Relaxed structures: Sc2Cr2CSi2

Films of Sc2Cr2CSi2 with (100) faces were cut to different thicknesses. Each has the bulk's composition, and bare surfaces. Indices refer to the conventional cell of the ordered crystal (C2/m). The in-plane lattice was held at the bulk's, and all atoms relaxed.

The (100) surface of Sc2Cr2CSi2 (C2/m), 4.2 Å film, spin-polarized, relaxed in PBEsol:
7
Lattice="6.6421 0 0 0 3.453 0 0 0 16.4645" pbc="T T F"
Cr 2.172 1.727 6.553
Si 6.439 1.727 7.031
Sc 4.393 0 7.782
C 2.882 1.727 8.232
Sc 1.37 0 8.682
Si 5.967 1.727 9.433
Cr 3.591 1.727 9.911

The (100) surface of Sc2Cr2CSi2 (C2/m), 8.5 Å film, spin-polarized, relaxed in PBEsol:
14
Lattice="6.6421 0 0 0 3.453 0 0 0 20.7032" pbc="T T F"
Cr 2.148 1.727 6.547
Si 6.437 1.727 6.985
Sc 4.332 0 7.731
C 2.847 1.727 8.232
Sc 1.385 0 8.846
Si 5.913 1.727 9.341
Cr 3.551 1.727 9.966
Cr 5.094 0 10.738
Si 2.732 0 11.362
Sc 0.618 1.727 11.858
C 5.799 0 12.471
Sc 4.313 1.727 12.972
Si 2.208 0 13.719
Cr 6.498 0 14.156

The (100) surface of Sc2Cr2CSi2 (C2/m), 8.5 Å film, spin-polarized, relaxed in r2SCAN (doubtful):
14
Lattice="6.6978 0 0 0 3.4934 0 0 0 20.7032" pbc="T T F"
Cr 2.191 1.747 6.429
Si 6.499 1.747 7.025
Sc 4.429 0 7.731
C 2.923 1.747 8.23
Sc 1.404 0 8.828
Si 5.989 1.747 9.362
Cr 3.605 1.747 9.968
Cr 5.113 0 10.736
Si 2.728 0 11.341
Sc 0.616 1.747 11.875
C 5.794 0 12.474
Sc 4.289 1.747 12.972
Si 2.218 0 13.678
Cr 6.526 0 14.274

The (100) surface of Sc2Cr2CSi2 (C2/m), 12.7 Å film, spin-polarized, relaxed in PBEsol:
21
Lattice="6.6421 0 0 0 3.453 0 0 0 24.942" pbc="T T F"
Cr 2.157 1.727 6.547
Si 6.444 1.727 6.986
Sc 4.336 0 7.732
C 2.853 1.727 8.231
Sc 1.38 0 8.835
Si 5.914 1.727 9.344
Cr 3.561 1.727 9.968
Cr 5.092 0 10.739
Si 2.727 0 11.321
Sc 0.599 1.727 11.869
C 5.763 0 12.471
Sc 4.286 1.727 13.073
Si 2.157 0 13.621
Cr 6.435 0 14.203
Cr 1.323 1.727 14.974
Si 5.612 1.727 15.598
Sc 3.505 0 16.107
C 2.032 1.727 16.711
Sc 0.549 0 17.21
Si 5.083 1.727 17.956
Cr 2.728 1.727 18.395
